Relaxed structures: SrSnO3

In SrSnO3, one Sr atom in 6 was replaced by K, Y or Ba. All runs used one cell of 30 atoms, in which the atoms and the lattice relaxed.

K substituting for Sr in SrSnO3 (Imma), 1 in 6, relaxed in r2SCAN (VASP):
{"group": "Imm2", "cell": {"a": 8.09, "b": 17.199, "c": 5.778}, "sites": [["K", "2b", 0, 0.5, 0.7413], ["O", "2a", 0, 0, 0.8141], ["O", "2b", 0, 0.5, 0.1998], ["O", "4d", 0, 0.1705, 0.1877], ["O", "4d", 0, 0.3297, 0.8192], ["O", "8e", 0.209, 0.0823, 0.4949], ["O", "8e", 0.2135, 0.2468, 0.5118], ["O", "8e", 0.2273, 0.411, 0.4833], ["Sn", "4c", 0.2486, 0.5, 0.2472], ["Sn", "8e", 0.2489, 0.3337, 0.752], ["Sr", "2a", 0, 0, 0.252], ["Sr", "4d", 0, 0.1642, 0.7502], ["Sr", "4d", 0, 0.3315, 0.2581]]}

K substituting for Sr in SrSnO3 (Imma), 1 in 6, relaxed in PBEsol (VASP):
{"group": "Imm2", "cell": {"a": 8.081, "b": 17.18, "c": 5.777}, "sites": [["K", "2b", 0, 0.5, 0.7384], ["O", "2a", 0, 0, 0.8189], ["O", "2b", 0, 0.5, 0.1918], ["O", "4d", 0, 0.1719, 0.1825], ["O", "4d", 0, 0.3299, 0.8277], ["O", "8e", 0.2039, 0.0816, 0.4923], ["O", "8e", 0.2087, 0.2457, 0.5161], ["O", "8e", 0.2242, 0.4098, 0.4797], ["Sn", "4c", 0.2481, 0.5, 0.2464], ["Sn", "8e", 0.2486, 0.3336, 0.7527], ["Sr", "2a", 0, 0, 0.253], ["Sr", "4d", 0, 0.1629, 0.7496], ["Sr", "4d", 0, 0.3299, 0.261]]}

Y substituting for Sr in SrSnO3 (Imma), 1 in 6, relaxed in r2SCAN (VASP):
{"group": "Imm2", "cell": {"a": 8.109, "b": 17.313, "c": 5.764}, "sites": [["O", "2a", 0, 0, 0.8387], ["O", "2b", 0, 0.5, 0.1348], ["O", "4d", 0, 0.1582, 0.1671], ["O", "4d", 0, 0.3324, 0.8257], ["O", "8e", 0.1864, 0.4245, 0.5247], ["O", "8e", 0.209, 0.0874, 0.5166], ["O", "8e", 0.2102, 0.2574, 0.4741], ["Sn", "4c", 0.2486, 0, 0.7545], ["Sn", "8e", 0.2493, 0.1663, 0.2474], ["Sr", "2a", 0, 0, 0.2705], ["Sr", "4d", 0, 0.1746, 0.7351], ["Sr", "4d", 0, 0.339, 0.2537], ["Y", "2b", 0, 0.5, 0.7327]]}

Y substituting for Sr in SrSnO3 (Imma), 1 in 6, relaxed in PBEsol (VASP):
{"group": "Imm2", "cell": {"a": 8.098, "b": 17.294, "c": 5.752}, "sites": [["O", "2a", 0, 0, 0.8443], ["O", "2b", 0, 0.5, 0.132], ["O", "4d", 0, 0.157, 0.1617], ["O", "4d", 0, 0.3319, 0.8298], ["O", "8e", 0.1838, 0.4248, 0.5262], ["O", "8e", 0.2059, 0.0879, 0.5185], ["O", "8e", 0.207, 0.2583, 0.4706], ["Sn", "4c", 0.2477, 0, 0.7552], ["Sn", "8e", 0.2489, 0.1664, 0.247], ["Sr", "2a", 0, 0, 0.2728], ["Sr", "4d", 0, 0.1757, 0.7333], ["Sr", "4d", 0, 0.3407, 0.255], ["Y", "2b", 0, 0.5, 0.732]]}

Ba substituting for Sr in SrSnO3 (Imma), 1 in 6, relaxed in r2SCAN (VASP):
{"group": "Imm2", "cell": {"a": 8.099, "b": 17.257, "c": 5.786}, "sites": [["Ba", "2b", 0, 0.5, 0.7436], ["O", "2a", 0, 0, 0.8165], ["O", "2b", 0, 0.5, 0.2001], ["O", "4d", 0, 0.1707, 0.1822], ["O", "4d", 0, 0.3337, 0.8207], ["O", "8e", 0.2104, 0.2464, 0.5136], ["O", "8e", 0.2108, 0.0813, 0.4912], ["O", "8e", 0.222, 0.4124, 0.4873], ["Sn", "4c", 0.2486, 0, 0.747], ["Sn", "8e", 0.2494, 0.1676, 0.2518], ["Sr", "2a", 0, 0, 0.2526], ["Sr", "4d", 0, 0.1633, 0.7467], ["Sr", "4d", 0, 0.3301, 0.2593]]}

Ba substituting for Sr in SrSnO3 (Imma), 1 in 6, relaxed in PBEsol (VASP):
{"group": "Imm2", "cell": {"a": 8.085, "b": 17.234, "c": 5.781}, "sites": [["Ba", "2b", 0, 0.5, 0.7413], ["O", "2a", 0, 0, 0.8226], ["O", "2b", 0, 0.5, 0.1921], ["O", "4d", 0, 0.1717, 0.1755], ["O", "4d", 0, 0.3351, 0.8288], ["O", "8e", 0.2056, 0.2454, 0.5178], ["O", "8e", 0.2058, 0.0807, 0.4888], ["O", "8e", 0.218, 0.4117, 0.4848], ["Sn", "4c", 0.2491, 0, 0.7461], ["Sn", "8e", 0.2497, 0.1676, 0.2524], ["Sr", "2a", 0, 0, 0.2535], ["Sr", "4d", 0, 0.1617, 0.7453], ["Sr", "4d", 0, 0.3291, 0.262]]}
